Cs2PbSnBr6 (P4/m)

Cs2PbSnBr6 was built from Cs2PbSnI6 (P4/m; itself made from CsSnI3 by substitution) by replacing I by Br.

GPAW relaxed the cell in PBEsol, with GPAW's PBE PAW data sets, plane waves to 550 eV, Gaussian smearing of 0.02 eV. That geometry also served for the hybrid PBE0@PBE (GPAW). A copy was also relaxed with the machine-learned potential PET-OMat-S+D3(BJ).

Computing times, on virtual CPUs of a shared server
Method | k-points | One run
PBEsol (GPAW) | 3×3×4 | 2.4 min on 2 CPUs
PBE0@PBE (GPAW) | 2×2×2 | 71 s on 4 CPUs
PET-OMat-S+D3(BJ) | n/a | under 1 s on 1 CPU
One run is the wall time to compute the 10-atom cell from scratch, at fixed geometry with those k-points, plus any analysis of its bands, orbitals and charges, which differs between methods.

Spin-orbit coupling is left out of the properties listed below, though the crystal holds Pb. The formation energy's elemental references include the Br2 molecule.

The crystal is tetragonal, P4/m (No. 83), with a = 8.071 Å, c = 5.915 Å. Its sites are Sn 1b (0, 0, 1/2); Br 4k (0.188, 0.307, 1/2), 1c (1/2, 1/2, 0), 1a (0, 0, 0); Cs 2e (0, 1/2, 0); Pb 1d (1/2, 1/2, 1/2).

Property | Method and value
Band gap (eV) | PBEsol gives 0.93, PBE0@PBE gives 2.30
Formation energy (eV/atom) | PBEsol gives −1.395, PET-OMat-S+D3(BJ) gives −1.530
Volume per atom (Å³) | PBEsol gives 38.53, PET-OMat-S+D3(BJ) gives 39.48
Bulk modulus (GPa) | PET-OMat-S+D3(BJ) gives 21
Harmonic-mean electron mass (m_e) | PBEsol gives 0.170
Harmonic-mean hole mass (m_e) | PBEsol gives 0.13

In PBEsol the gap is direct; the valence edge is mainly Br p and Sn s; the conduction edge is mainly Sn p and Pb p. Local-orbital RPBE in the program SIESTA disagrees on the volume per atom, giving 42.50 Å³.

At 0 K, PET-OMat-S+D3(BJ) finds it unstable, with imaginary vibration at the zone centre (down to 29i cm⁻¹).